Relaxed structures: Cu4InGa3O8

One point defect at a time was put into Cu4InGa3O8: Cu vacancy (site 1 of 2); In-on-Ga antisite (site 2 of 3). The perfect cell has 32 atoms. Its lattice was held, and the atoms relaxed.

Cu4InGa3O8 (P2/m), relaxed in r2SCAN+D3(BJ)-ATM:
{"group": "P2/m", "cell": {"a": 5.288, "b": 3.035, "c": 11.457, "beta": 90.25}, "sites": [["Cu", "2m", 0.3156, 0, 0.755], ["Cu", "2n", 0.1527, 0.5, 0.2471], ["Ga", "1a", 0, 0, 0], ["Ga", "1c", 0, 0, 0.5], ["Ga", "1e", 0.5, 0.5, 0], ["In", "1h", 0.5, 0.5, 0.5], ["O", "2m", 0.3091, 0, 0.5948], ["O", "2m", 0.3323, 0, 0.9154], ["O", "2n", 0.1471, 0.5, 0.4081], ["O", "2n", 0.1667, 0.5, 0.086]]}

A neutral Cu vacancy (site 1 of 2) in Cu4InGa3O8 (P2/m), 32-atom cell, spin-polarized, relaxed in r2SCAN:
31
Lattice="0 6.0879 0 -5.305 -3.044 -0.0116 0.0255 -3.044 11.4667" pbc="T T T"
Ga -2.622 4.566 0.02
O -0.858 1.522 0.948
O -3.5 -0.027 0.985
O -3.5 3.071 0.985
O -0.883 4.566 1.029
Cu -3.608 -0.021 2.803
Cu -0.821 1.522 2.788
Cu -3.608 3.065 2.803
Cu -0.825 4.566 2.869
O -3.668 -3.046 4.62
O -3.668 0.003 4.62
O -0.827 1.522 4.621
O -0.807 -1.522 4.713
In -2.665 1.522 5.701
In -2.689 -1.522 5.796
Ga 0.001 0.032 5.76
Ga 0.001 3.012 5.76
O -4.559 -1.522 6.723
O -1.653 0.019 6.831
O -4.521 1.522 6.786
O -1.653 3.025 6.831
Cu -4.471 -4.566 8.619
Cu -1.645 -3.088 8.655
Cu -1.645 0.044 8.655
O -4.364 -4.566 10.452
O -1.715 -3.061 10.481
O -4.37 -1.522 10.536
O -1.715 0.017 10.481
Ga -5.235 -3.016 11.419
Ga -2.636 -1.522 11.417
Ga -5.235 -0.028 11.419

A neutral Cu vacancy (site 1 of 2) in Cu4InGa3O8 (P2/m), 32-atom cell, spin-polarized, relaxed in PBEsol:
31
Lattice="0 6.0951 0 -5.3121 -3.0475 -0.0115 0.0253 -3.0475 11.4386" pbc="T T T"
Ga -2.626 4.571 0.019
O -0.86 1.524 0.949
O -3.506 -0.028 0.986
O -3.506 3.075 0.986
O -0.885 4.571 1.032
Cu -3.617 -0.025 2.795
Cu -0.816 1.524 2.78
Cu -3.617 3.072 2.795
Cu -0.824 4.571 2.863
O -3.671 -3.05 4.603
O -3.671 0.002 4.603
O -0.827 1.524 4.604
O -0.808 -1.524 4.698
Ga 0.003 0.033 5.746
In -2.667 1.524 5.685
Ga 0.003 3.014 5.746
In -2.693 -1.524 5.785
O -4.563 -1.524 6.717
O -1.655 0.02 6.82
O -4.526 1.524 6.774
O -1.655 3.028 6.82
Cu -4.484 -4.571 8.598
Cu -1.646 -3.088 8.635
Cu -1.646 0.041 8.635
O -4.371 -4.571 10.422
O -1.718 -3.064 10.452
O -4.376 -1.524 10.501
O -1.718 0.017 10.452
Ga -5.242 -3.018 11.391
Ga -2.642 -1.524 11.389
Ga -5.242 -0.03 11.391

A neutral Cu vacancy (site 1 of 2) in Cu4InGa3O8 (P2/m), 32-atom cell, spin-polarized, relaxed in r2SCAN+D3(BJ)-ATM:
31
Lattice="0 6.071 0 -5.288 -3.0355 -0.0117 0.0256 -3.0355 11.4573" pbc="T T T"
Ga -2.613 4.553 0.019
O -0.855 1.518 0.948
O -3.489 -0.026 0.984
O -3.489 3.061 0.984
O -0.879 4.553 1.029
Cu -3.596 -0.021 2.8
Cu -0.819 1.518 2.786
Cu -3.596 3.056 2.8
Cu -0.824 4.553 2.867
O -3.657 -3.037 4.614
O -3.657 0.001 4.614
O -0.823 1.518 4.617
O -0.805 -1.518 4.708
In -2.656 1.518 5.695
In -2.682 -1.518 5.794
Ga 0.001 0.032 5.756
Ga 0.001 3.004 5.756
O -4.545 -1.518 6.725
O -1.648 0.02 6.828
O -4.507 1.518 6.781
O -1.648 3.016 6.828
Cu -4.455 -4.553 8.612
Cu -1.639 -3.081 8.649
Cu -1.639 0.046 8.649
O -4.348 -4.553 10.443
O -1.708 -3.053 10.471
O -4.355 -1.518 10.52
O -1.708 0.017 10.471
Ga -5.218 -3.007 11.408
Ga -2.627 -1.518 11.406
Ga -5.218 -0.029 11.408

A neutral In-on-Ga antisite (site 2 of 3) in Cu4InGa3O8 (P2/m), 32-atom cell, relaxed in r2SCAN:
{"group": "C2/m", "cell": {"a": 10.61, "b": 6.088, "c": 12.613, "beta": 114.62}, "sites": [["Cu", "4i", 0.0304, 0, 0.2444], ["Cu", "4i", 0.0373, 0.5, 0.2414], ["Cu", "8j", 0.2068, 0.2377, 0.7554], ["Ga", "2c", 0, 0, 0.5], ["Ga", "4g", 0, 0.2494, 0], ["Ga", "4i", 0.2499, 0.5, 0.9993], ["In", "2d", 0, 0.5, 0.5], ["In", "4f", 0.25, 0.25, 0.5], ["O", "4i", 0.0416, 0, 0.9157], ["O", "4i", 0.0424, 0.5, 0.9172], ["O", "4i", 0.1076, 0, 0.4042], ["O", "4i", 0.1167, 0.5, 0.3996], ["O", "8j", 0.1254, 0.2332, 0.5956], ["O", "8j", 0.209, 0.25, 0.0847]]}

A neutral In-on-Ga antisite (site 2 of 3) in Cu4InGa3O8 (P2/m), 32-atom cell, relaxed in PBEsol:
{"group": "C2/m", "cell": {"a": 10.624, "b": 6.095, "c": 12.591, "beta": 114.7}, "sites": [["Cu", "4i", 0.0296, 0, 0.2443], ["Cu", "4i", 0.0372, 0.5, 0.2414], ["Cu", "8j", 0.2064, 0.2366, 0.7555], ["Ga", "2c", 0, 0, 0.5], ["Ga", "4g", 0, 0.2494, 0], ["Ga", "4i", 0.2498, 0.5, 0.9993], ["In", "2d", 0, 0.5, 0.5], ["In", "4f", 0.25, 0.25, 0.5], ["O", "4i", 0.0415, 0, 0.9154], ["O", "4i", 0.0422, 0.5, 0.9169], ["O", "4i", 0.1073, 0, 0.4037], ["O", "4i", 0.1164, 0.5, 0.3992], ["O", "8j", 0.1257, 0.2332, 0.5961], ["O", "8j", 0.2091, 0.2502, 0.0851]]}

A neutral In-on-Ga antisite (site 2 of 3) in Cu4InGa3O8 (P2/m), 32-atom cell, relaxed in r2SCAN+D3(BJ)-ATM:
{"group": "C2/m", "cell": {"a": 10.576, "b": 6.071, "c": 12.597, "beta": 114.56}, "sites": [["Cu", "4i", 0.0306, 0, 0.2444], ["Cu", "4i", 0.0372, 0.5, 0.2413], ["Cu", "8j", 0.2069, 0.238, 0.7555], ["Ga", "2c", 0, 0, 0.5], ["Ga", "4g", 0, 0.2494, 0], ["Ga", "4i", 0.2499, 0.5, 0.9994], ["In", "2d", 0, 0.5, 0.5], ["In", "4f", 0.25, 0.25, 0.5], ["O", "4i", 0.0416, 0, 0.9156], ["O", "4i", 0.0424, 0.5, 0.9172], ["O", "4i", 0.1075, 0, 0.4041], ["O", "4i", 0.1166, 0.5, 0.3994], ["O", "8j", 0.1255, 0.2331, 0.5958], ["O", "8j", 0.209, 0.25, 0.0848]]}
